Crystal record: Sr2CrZn4Ge (Cmcm)

The starting structure is that of Ce2Zn5Sn (Cmcm), with the Zn on one of its sites replaced by Cr, Sn replaced by Ge, and Ce replaced by Sr.

Method
VASP relaxed the atoms and the lattice in PBE, with PBE PAW potentials (Cr_pv, Zn, Ge_d, Sr_sv), a 520 eV cutoff, Gaussian smearing of 0.1 eV and 6×6×3 k-points along the computed cell's own vectors. The spins are collinear and spin–orbit coupling is left out, so no moment has an orbital part. An atom's moment is the part within a sphere round it, so the atoms' moments needn't add up to the cell's. In a test, such moments on V to Ni lay typically 0.2 to 0.4 μB from measured ordered moments. In a test, a search of spin orders like the one below ended with antiparallel spins for three in four known antiferromagnets, and with parallel ones for seven in eight ferromagnets.

Computing times, on virtual CPUs of a shared Intel Xeon server
Method | k-points | Work | Runs | Total CPU time
PBE (VASP) | 6×6×3 | 1 cell of 16 atoms, relaxed | 4 | 4.7 h
A total includes any relaxation, mostly from another method's geometry, and further runs for band edges, spin states, other properties or references, whose cells and meshes can differ.

The PBE formation energy is against the pure elements, each relaxed by the same method, and has no fitted corrections. In a test on known compounds, such values lay typically 0.05 eV per atom from measured enthalpies, and over 0.18 in one case of ten. It doesn't show whether the crystal is stable against other compounds.

Results
Net spin moment of the 16-atom cell: PBE gives 7.53 μB
Formation energy: PBE gives −0.143 eV/atom
Volume: PBE gives 22.18 Å³ per atom

In PBE the state given has parallel spins, and no gap or one of under 0.1 eV. Its spins started with sizes of 3 μB on Cr. The crystal was first relaxed from a start with parallel spins, and one other pattern of signs was then tried at that geometry. The first state is the one given. The other had antiparallel spins that cancel, and lay 24 meV per atom of Cr above it. An order that wasn't tried may lie lower. The relaxation kept the symmetry of the atoms and their starting spins. Any distortions of under 0.02 Å were then averaged out.

Structure
The crystal is orthorhombic (Cmcm). Its 16-atom cell in JSON:
{"lattice_angstrom": [[2.2899, -8.3248, 0.0], [2.2899, 8.3248, 0.0], [0.0, 0.0, 9.3091]], "species": ["Cr", "Cr", "Zn", "Zn", "Zn", "Zn", "Zn", "Zn", "Zn", "Zn", "Ge", "Ge", "Sr", "Sr", "Sr", "Sr"], "fractional": [[0.4013, 0.5987, 0.75], [0.5987, 0.4013, 0.25], [0.8195, 0.1805, 0.8872], [0.1805, 0.8195, 0.1128], [0.8195, 0.1805, 0.6128], [0.1805, 0.8195, 0.3872], [0.6534, 0.3466, 0.9807], [0.3466, 0.6534, 0.0193], [0.6534, 0.3466, 0.5193], [0.3466, 0.6534, 0.4807], [0.5587, 0.4413, 0.75], [0.4413, 0.5587, 0.25], [0.1998, 0.8002, 0.75], [0.8002, 0.1998, 0.25], [0.0, 0.0, 0.0], [0.0, 0.0, 0.5]]}

Spin moments in μB, in the same order of atoms:
PBE: 3.63 3.63 −0.03 −0.03 −0.03 −0.03 −0.01 −0.01 −0.01 −0.01 −0.07 −0.07 0.00 0.00 0.00 0.00